Computed properties of Sn3Hg3S2Te4 (Pm)

Sn3Hg3S2Te4 was built from Sn3Ge3S2Te4 (Pm; itself made from GeTe by substitution) by replacing Ge by Hg.

How was it computed?
Structure relaxed by PBEsol in the program VASP. Also run on that structure: r2SCAN (GPAW). Relaxed separately: the machine-learned potential MACE-MPA-0.

Computing times, on virtual CPUs of a shared AMD EPYC server
Method | k-points | One run
PBEsol (VASP) | 4×8×3 | not given
r2SCAN (GPAW) | 4×8×3 | 17 min on 8 CPUs
MS-PBEl (VASP) | 4×8×3 | not given
HSE06 (VASP) | 3×4×2 | not given
MACE-MPA-0 | n/a | under 1 s on 1 CPU
One run is the wall time to compute the 12-atom cell from scratch, at fixed geometry with those k-points, plus any analysis of its bands, orbitals and charges, which differs between methods.

A machine-learned potential finds that this structure, once disturbed, distorts and gains at least 16 meV per atom. The formation energy's elemental references include the S8 molecule. The density of states is a broadened average over interpolated bands, and can be 20% or more from the value at the Fermi level itself.

Where are the atoms?
The crystal is monoclinic (Pm). Its primitive cell in POSCAR format:
Sn3Hg3S2Te4
1.0
7.4431 0 0.0314
0 4.1965 0
-0.4241 0 10.4393
S Hg Sn Te
2 3 3 4
Direct
0.3169 0 0.1904
0.4925 0.5 0.5056
0.5392 0.5 0.978
0.1973 0.5 0.3228
0.8531 0.5 0.6419
0.0389 0 0.0158
0.6277 0 0.3388
0.3685 0 0.6462
0.0107 0 0.4824
0.7164 0 0.8129
0.8007 0.5 0.1737
0.206 0.5 0.8495

What does the calculation predict?
Method | Formation energy (eV/atom) | Volume per atom (Å³) | Density of states within 0.4 eV of E_F (states/eV per atom)
PBEsol | −0.198 | 27.18 | 0.30
MACE-MPA-0 | −0.203 | 30.34 | n/a
r2SCAN | n/a | n/a | 0.25

It has no band gap in PBEsol.

What is known of its stability?
At 0 K, MACE-MPA-0 finds it unstable, with imaginary vibration at the zone centre (down to 63i cm⁻¹).